Crystal record: Mn2Ta2O7 (C2/m)

The starting structure is a calculated one from the Alexandria database (agm005569859).

How was it computed?
HSE06: hybrid DFT (our DFT code), gave the structure
r2SCAN: meta-GGA DFT (our DFT code), relaxed for itself
MACE-MPA-0: machine-learned potential, relaxed for itself

Computing times, on virtual CPUs of a shared AMD EPYC server
Method | k-points | One run
HSE06 (our DFT code) | 5×5×5 | 66 s on 6 CPUs
HSE06 (VASP) | 3×3×3 | not given
r2SCAN (our DFT code) | 5×5×5 | 81 s on 1 CPU
r2SCAN+rVV10 (our DFT code) | 5×5×5 | 54 s on 4 CPUs
MVS (VASP) | 5×5×5 | not given
HSE12s (VASP) | 3×3×3 | not given
MACE-MPA-0 | n/a | under 1 s on 1 CPU
PBEsol+DMFT (w2dynamics) | 6×6×6 | not given
One run is the wall time to compute the 11-atom cell from scratch, at fixed geometry with those k-points, plus any analysis of its bands, orbitals and charges, which differs between methods. Semilocal runs correct the energies, forces and stresses of HSE06 (VASP) for a coarse k-mesh, and a single run's time leaves them out. DMFT's k-points and times are for primitive cells, which can have fewer atoms, and one run covers its bands and all the iterations of its loop.

The formation energy's elemental references include antiferromagnetic fcc Mn. Bulk Mn2Ta2O7 was computed with parallel spins. At its relaxed geometry under PBEsol, the lower of two antiparallel starts ends about 15 meV per magnetic atom lower, so the moment, gap and stability given are not the ground state's.

Where are the atoms?
The crystal is monoclinic (C2/m). Its primitive cell in extended XYZ format, in Å:
11
Lattice="3.2862 -4.5543 0.0004 3.2862 4.5543 0.0004 -0.9893 0 5.291" pbc="T T T"
O -0.495 0 2.646
O 2.159 0 3.781
O 3.424 0 1.51
O 1.279 1.542 1.051
O 4.304 -1.542 4.241
O 4.304 1.542 4.241
O 1.279 -1.542 1.051
Mn 3.286 -1.738 0
Mn 3.286 1.738 0
Ta 1.3 0 2.049
Ta 4.283 0 3.243

What is known of its stability?
At 0 K, PBEsol in our DFT code finds a vibration that is very soft or unstable.

What does the calculation predict?
Band gap (eV): HSE06 gives 4.02, r2SCAN gives 2.34
Formation energy (eV/atom): HSE06 gives −2.589, r2SCAN gives −2.660
Spin moment per atom (μB): HSE06 gives 0.91, r2SCAN gives 0.91
Volume per atom (Å³): HSE06 gives 14.40, r2SCAN gives 14.18, MACE-MPA-0 gives 15.05
Bulk modulus (GPa): MACE-MPA-0 gives 102
Harmonic-mean electron mass (m_e): r2SCAN gives 1.673

Dynamical mean-field theory (PBEsol+DMFT in w2dynamics; U = 6.8 eV and J = 0.76 eV on Mn d; a static U of 8 eV on O p) describes the paramagnet at 600 K. Such results depend on U and J, and a gap is typically 0.6 eV off. The paramagnet is an insulator, whose states are 60% Mn d just below the gap and 0% just above. It has a gap of about 3.5 eV and unscreened d moments of up to 4.9 μB.